Relaxed structures: WMoO6

Sheets with different numbers of (001) layers were taken from layered WMoO6, stacked as in the bulk. Indices refer to the conventional cell of the ordered crystal (Pm). Each sheet stands free in vacuum, and its atoms and in-plane lattice relaxed.

A sheet of WMoO6 (Pm), 1 layer, relaxed in r2SCAN+rVV10 (VASP):
8
Lattice="3.8109 0 0 0 3.7036 0 0 0 19.3199" pbc="T T F"
O 0.957 0 6.495
Mo 0.847 0 8.161
O 2.911 0 8.43
O 1.083 1.852 8.695
O 1.062 0 10.597
O 3.035 1.852 10.865
W 1.219 1.852 11.139
O 1.159 1.852 12.831

A sheet of WMoO6 (Pm), 2 layers, relaxed in r2SCAN+rVV10 (VASP):
16
Lattice="3.8208 0 0 0 3.71 0 0 0 26.4071" pbc="T T F"
O 0.954 0 6.566
Mo 0.837 0 8.231
O 2.912 0 8.49
O 1.079 1.855 8.763
O 1.061 0 10.648
O 3.04 1.855 10.915
W 1.232 1.855 11.183
O 1.162 1.855 12.878
O 3.08 0 13.535
Mo 2.962 0 15.204
O 1.221 0 15.465
O 3.207 1.855 15.732
O 3.191 0 17.617
O 1.35 1.855 17.89
W 3.357 1.855 18.156
O 3.29 1.855 19.848
